Relaxed structures: Pd4Au5

In Pd4Au5, every Pd atom was replaced by Co or Ni. Each began in the structure of Pd4Au5, and the atoms and the lattice relaxed within its symmetry.

Pd4Au5 (I4/mmm), relaxed in PBEsol (VASP):
{"group": "I4/mmm", "cell": {"a": 8.5, "c": 3.947}, "sites": [["Au", "2a", 0, 0, 0], ["Au", "8i", 0, 0.33, 0], ["Pd", "8h", 0.1667, 0.1667, 0.5]]}

Ni4Au5 (I4/mmm), held on the lattice of Pd4Au5, spin-polarized, relaxed in PBEsol (VASP):
{"group": "I4/mmm", "cell": {"a": 8.5, "c": 3.947}, "sites": [["Au", "2a", 0, 0, 0], ["Au", "8i", 0, 0.3231, 0], ["Ni", "8h", 0.1693, 0.1693, 0.5]]}
